Relaxed structures: NiCu7

One point defect at a time was put into NiCu7: Cu vacancy (site 3 of 5); Cu vacancy (site 4 of 5). The perfect cell has 32 atoms. Its lattice was held, and the atoms relaxed.

NiCu7 (P2/m), relaxed in r2SCAN+rVV10:
{"group": "P2/m", "cell": {"a": 4.326, "b": 2.518, "c": 8.317, "beta": 100.39}, "sites": [["Cu", "1b", 0, 0.5, 0], ["Cu", "1c", 0, 0, 0.5], ["Cu", "1d", 0.5, 0, 0], ["Cu", "2m", 0.2528, 0, 0.2528], ["Cu", "2n", 0.2499, 0.5, 0.7489], ["Ni", "1h", 0.5, 0.5, 0.5]]}

A neutral Cu vacancy (site 3 of 5) in NiCu7 (P2/m), 32-atom cell, relaxed in r2SCAN:
{"group": "C2/m", "cell": {"a": 8.688, "b": 10.114, "c": 8.691, "beta": 109.07}, "sites": [["Cu", "2a", 0, 0, 0], ["Cu", "2b", 0, 0.5, 0], ["Cu", "2d", 0, 0.5, 0.5], ["Cu", "4g", 0, 0.2491, 0], ["Cu", "4h", 0, 0.2469, 0.5], ["Cu", "4i", 0.2459, 0, 0.7414], ["Cu", "4i", 0.2496, 0, 0.2522], ["Cu", "8j", 0.0008, 0.3745, 0.251], ["Cu", "8j", 0.0015, 0.1231, 0.2552], ["Cu", "8j", 0.2492, 0.2497, 0.7463], ["Cu", "8j", 0.2495, 0.1248, 0.9979], ["Ni", "8j", 0.2496, 0.3755, 0.5004]]}

A neutral Cu vacancy (site 3 of 5) in NiCu7 (P2/m), 32-atom cell, relaxed in PBEsol:
{"group": "C2/m", "cell": {"a": 8.66, "b": 10.077, "c": 8.663, "beta": 109.08}, "sites": [["Cu", "2a", 0, 0, 0], ["Cu", "2b", 0, 0.5, 0], ["Cu", "2d", 0, 0.5, 0.5], ["Cu", "4g", 0, 0.2491, 0], ["Cu", "4h", 0, 0.247, 0.5], ["Cu", "4i", 0.246, 0, 0.7417], ["Cu", "4i", 0.2496, 0, 0.2522], ["Cu", "8j", 0.0008, 0.3745, 0.251], ["Cu", "8j", 0.0014, 0.1231, 0.2552], ["Cu", "8j", 0.2493, 0.2497, 0.7464], ["Cu", "8j", 0.2496, 0.1248, 0.998], ["Ni", "8j", 0.2498, 0.3756, 0.5004]]}

A neutral Cu vacancy (site 3 of 5) in NiCu7 (P2/m), 32-atom cell, relaxed in r2SCAN+rVV10:
{"group": "C2/m", "cell": {"a": 8.651, "b": 10.072, "c": 8.654, "beta": 109.05}, "sites": [["Cu", "2a", 0, 0, 0], ["Cu", "2b", 0, 0.5, 0], ["Cu", "2d", 0, 0.5, 0.5], ["Cu", "4g", 0, 0.249, 0], ["Cu", "4h", 0, 0.247, 0.5], ["Cu", "4i", 0.2459, 0, 0.7415], ["Cu", "4i", 0.2497, 0, 0.2521], ["Cu", "8j", 0.0008, 0.3745, 0.251], ["Cu", "8j", 0.0014, 0.123, 0.2554], ["Cu", "8j", 0.2493, 0.2498, 0.7464], ["Cu", "8j", 0.2496, 0.1248, 0.9979], ["Ni", "8j", 0.25, 0.3757, 0.5004]]}

A neutral Cu vacancy (site 4 of 5) in NiCu7 (P2/m), 32-atom cell, relaxed in r2SCAN:
{"group": "C2/m", "cell": {"a": 8.688, "b": 10.114, "c": 8.691, "beta": 109.07}, "sites": [["Cu", "2b", 0, 0.5, 0], ["Cu", "4g", 0, 0.2474, 0], ["Cu", "4i", 0.2485, 0, 0.2483], ["Cu", "4i", 0.2489, 0, 0.7488], ["Cu", "8j", 0.0003, 0.1238, 0.2507], ["Cu", "8j", 0.0008, 0.3745, 0.7475], ["Cu", "8j", 0.2478, 0.124, 0.9997], ["Cu", "8j", 0.2499, 0.1249, 0.4988], ["Cu", "8j", 0.25, 0.2498, 0.75], ["Ni", "2c", 0, 0, 0.5], ["Ni", "2d", 0, 0.5, 0.5], ["Ni", "4h", 0, 0.2493, 0.5]]}

A neutral Cu vacancy (site 4 of 5) in NiCu7 (P2/m), 32-atom cell, relaxed in PBEsol:
{"group": "C2/m", "cell": {"a": 8.66, "b": 10.077, "c": 8.663, "beta": 109.08}, "sites": [["Cu", "2b", 0, 0.5, 0], ["Cu", "4g", 0, 0.2474, 0], ["Cu", "4i", 0.2484, 0, 0.2482], ["Cu", "4i", 0.249, 0, 0.7488], ["Cu", "8j", 0.0003, 0.1237, 0.2504], ["Cu", "8j", 0.0008, 0.3745, 0.7476], ["Cu", "8j", 0.2477, 0.1239, 0.9997], ["Cu", "8j", 0.2499, 0.1249, 0.4989], ["Cu", "8j", 0.25, 0.2498, 0.75], ["Ni", "2c", 0, 0, 0.5], ["Ni", "2d", 0, 0.5, 0.5], ["Ni", "4h", 0, 0.2492, 0.5]]}

A neutral Cu vacancy (site 4 of 5) in NiCu7 (P2/m), 32-atom cell, relaxed in r2SCAN+rVV10:
{"group": "C2/m", "cell": {"a": 8.651, "b": 10.072, "c": 8.654, "beta": 109.05}, "sites": [["Cu", "2b", 0, 0.5, 0], ["Cu", "4g", 0, 0.2474, 0], ["Cu", "4i", 0.2483, 0, 0.248], ["Cu", "4i", 0.249, 0, 0.7487], ["Cu", "8j", 0.0003, 0.1236, 0.2503], ["Cu", "8j", 0.0008, 0.3745, 0.7476], ["Cu", "8j", 0.2475, 0.1239, 0.9997], ["Cu", "8j", 0.2499, 0.2497, 0.7499], ["Cu", "8j", 0.2499, 0.1249, 0.4988], ["Ni", "2c", 0, 0, 0.5], ["Ni", "2d", 0, 0.5, 0.5], ["Ni", "4h", 0, 0.2492, 0.5]]}
